Relaxed structures: HgSe

One point defect at a time was put into HgSe: Se-on-Hg antisite; Hg interstitial. The perfect cell has 32 atoms. Its lattice was held, and the atoms relaxed.

HgSe (Pnma), relaxed in r2SCAN+D3(BJ):
{"group": "Pnma", "cell": {"a": 8.409, "b": 4.162, "c": 6.32}, "sites": [["Hg", "4c", 0.2134, 0.25, 0.0696], ["Se", "4c", 0.0874, 0.75, 0.2616]]}

HgSe (Pnma), relaxed in rVV10:
{"group": "Pnma", "cell": {"a": 8.468, "b": 4.256, "c": 6.411}, "sites": [["Hg", "4c", 0.2106, 0.25, 0.078], ["Se", "4c", 0.082, 0.75, 0.2716]]}

A neutral Se-on-Hg antisite in HgSe (Pnma), 32-atom cell, relaxed in r2SCAN+D3(BJ):
32
Lattice="-8.4087 0 -6.32 8.4087 0 -6.32 0 -8.3248 -6.32" pbc="T T T"
Se -4.737 -7.284 -14.312
Se -0.788 -7.284 -14.304
Se -0.71 -3.2 -14.303
Se 3.412 -7.284 -14.059
Hg -1.88 -5.24 -13.075
Hg 1.588 -7.284 -12.221
Hg 1.811 -3.068 -12.201
Se -6.593 -7.284 -11.893
Se 5.019 -5.158 -11.26
Se -3.532 -5.169 -11.107
Se 0.693 -5.089 -10.99
Se -7.649 -5.368 -10.87
Se 0.759 -0.876 -10.87
Hg -2.519 -7.284 -9.914
Hg 5.809 -7.284 -9.91
Hg -2.367 -3.118 -9.945
Hg 6.042 -3.126 -9.945
Hg 2.411 -5.353 -9.108
Hg -5.952 -5.12 -8.904
Hg 2.457 -1.124 -8.904
Se -0.672 -7.284 -8.134
Se -0.71 -3.044 -7.983
Se 3.474 -3.254 -7.816
Se -4.934 -2.99 -7.816
Hg -1.681 -5.243 -6.849
Hg -1.88 -1.004 -6.755
Hg 6.728 -1 -6.849
Hg 1.811 -3.176 -5.881
Se 5.019 -1.085 -4.94
Se -3.532 -1.074 -4.787
Se 0.693 -1.154 -4.67
Hg 2.411 -0.891 -2.788

A neutral Se-on-Hg antisite in HgSe (Pnma), 32-atom cell, relaxed in rVV10:
32
Lattice="-8.4685 0 -6.4114 8.4685 0 -6.4114 0 -8.5126 -6.4114" pbc="T T T"
Se -0.747 -7.449 -14.589
Se -0.68 -3.284 -14.578
Se -4.775 -7.449 -14.445
Se 3.491 -7.449 -14.199
Hg -1.873 -5.369 -13.313
Hg 1.587 -7.449 -12.35
Hg 1.798 -3.153 -12.334
Se -6.652 -7.449 -12.077
Se 4.994 -5.278 -11.477
Se -3.593 -5.317 -11.318
Se 0.647 -5.216 -11.091
Se -7.731 -5.483 -10.998
Se 0.737 -0.902 -10.998
Hg -2.507 -7.449 -10.063
Hg 5.836 -7.449 -10.113
Hg -2.431 -3.199 -10.141
Hg 6.037 -3.186 -10.141
Hg 2.433 -5.44 -9.174
Hg -5.966 -5.25 -9.004
Hg 2.503 -1.134 -9.004
Se -0.613 -7.449 -8.25
Se -0.68 -3.101 -8.167
Se 3.548 -3.313 -7.87
Se -4.92 -3.072 -7.87
Hg -1.659 -5.331 -6.971
Hg 6.81 -1.053 -6.971
Hg -1.873 -1.015 -6.902
Hg 1.798 -3.231 -5.923
Se 4.994 -1.106 -5.066
Se -3.593 -1.068 -4.907
Se 0.647 -1.169 -4.679
Hg 2.433 -0.945 -2.763

A neutral Hg interstitial in HgSe (Pnma), 32-atom cell, relaxed in r2SCAN+D3(BJ):
33
Lattice="-8.4087 0 -6.32 8.4087 0 -6.32 0 -8.3248 -6.32" pbc="T T T"
Hg 0.583 -7.284 -17.559
Hg -2.638 -7.284 -16.18
Se -4.8 -7.284 -14.469
Se -0.77 -7.284 -14.32
Se 3.467 -7.284 -14.169
Se -0.689 -3.097 -14.157
Hg -1.733 -5.229 -13.009
Hg 1.882 -3.087 -12.301
Hg 1.779 -7.284 -12.207
Hg -5.138 -7.284 -11.706
Se 4.915 -5.177 -11.24
Se 0.762 -5.16 -11.053
Se -3.254 -5.121 -10.936
Se 0.508 -1.469 -10.71
Hg 6.221 -3.375 -9.9
Hg -2.188 -2.868 -9.9
Hg -2.228 -7.284 -9.836
Hg 2.419 -5.201 -9.111
Hg -5.957 -5.172 -9.013
Hg 2.451 -1.072 -9.013
Se -0.503 -7.284 -7.911
Se 3.569 -3.189 -7.859
Se -4.84 -3.054 -7.859
Se -0.689 -3.147 -7.837
Hg -1.781 -5.273 -6.802
Hg 6.627 -0.971 -6.802
Hg -1.733 -1.015 -6.689
Hg 1.882 -3.156 -5.981
Se 4.915 -1.067 -4.92
Se 0.762 -1.084 -4.733
Se -3.254 -1.123 -4.616
Se 0.508 -4.774 -4.39
Hg 2.419 -1.043 -2.791

A neutral Hg interstitial in HgSe (Pnma), 32-atom cell, relaxed in rVV10:
33
Lattice="-8.4685 0 -6.4114 8.4685 0 -6.4114 0 -8.5126 -6.4114" pbc="T T T"
Hg 0.367 -7.449 -17.738
Se -4.755 -7.449 -14.613
Se -0.768 -7.449 -14.536
Se -0.611 -3.177 -14.412
Se 3.54 -7.449 -14.27
Hg -1.778 -5.32 -13.253
Hg 1.684 -7.449 -12.37
Hg 1.972 -3.257 -12.432
Hg -5.286 -7.449 -11.818
Se 4.906 -5.264 -11.461
Se 0.707 -5.26 -11.137
Se -3.328 -5.225 -11.126
Se 0.539 -1.489 -10.866
Hg 5.799 -7.449 -10.106
Hg 6.254 -3.439 -10.071
Hg -2.214 -2.945 -10.071
Hg -2.24 -7.449 -10.031
Hg 2.418 -5.36 -9.16
Hg -5.929 -5.308 -9.13
Hg 2.539 -1.077 -9.13
Se -0.468 -7.449 -8.064
Se 3.663 -3.278 -7.969
Se -0.611 -3.208 -8
Se -4.806 -3.106 -7.969
Hg -1.768 -5.357 -6.95
Hg 6.701 -1.027 -6.95
Hg -1.778 -1.064 -6.842
Hg 1.972 -3.127 -6.02
Se 4.906 -1.121 -5.05
Se -3.328 -1.16 -4.714
Se 0.707 -1.124 -4.726
Se 0.539 -4.895 -4.455
Hg 2.418 -1.024 -2.749
